Computed properties of Sr2NbSnO6 (I4/m)

Sr2NbSnO6 was derived from Sr2HfSnO6 (I4/m; itself made from SrSnO3 by substitution) by replacing Hf by Nb.

Method
Structure relaxed by PBEsol in the program VASP. Relaxed separately: the machine-learned potential MACE-MPA-0.

Computing times, on virtual CPUs of a shared server
Method | k-points | One run
PBEsol (VASP) | 8×8×8 | 3.3 min on 2 CPUs
r2SCAN (VASP) | 8×8×8 | 3.2 min on 6 CPUs
MACE-MPA-0 | n/a | under 1 s on 1 CPU
One run is the wall time to compute the 10-atom cell from scratch, at fixed geometry with those k-points, plus any analysis of its bands, orbitals and charges, which differs between methods.

A machine-learned potential finds that this structure, once disturbed, distorts and gains at least 60 meV per atom. The density of states is a broadened average over interpolated bands, and can be 20% or more from the value at the Fermi level itself.

Properties
Formation energy (eV/atom): PBEsol gives −2.604, MACE-MPA-0 gives −2.615
Volume per atom (Å³): PBEsol gives 13.67, MACE-MPA-0 gives 13.75
Density of states at E_F (states/eV per atom): PBEsol gives 0.19

It has no band gap in PBEsol, and the states at the Fermi level are mainly O p, Sn s and Nb d.

Stability
At 0 K, MACE-MPA-0 finds it unstable, with imaginary vibration at the zone centre (down to 80i cm⁻¹).

Structure
The crystal is tetragonal (I4/m). Its primitive cell in extended XYZ format, in Å:
10
Lattice="-2.8612 2.8612 -4.1733 2.8612 -2.8612 -4.1733 -2.8612 -2.8612 4.1733" pbc="T T T"
O -1.123 -1.871 0
O 0.99 -1.738 -4.173
O -3.852 -1.123 0
O -1.738 -0.99 -4.173
O 0 0 -2.186
O 0 0 -6.161
Sr 0 -2.861 -2.087
Sr -2.861 0 -2.087
Sn 0 0 0
Nb 0 0 -4.173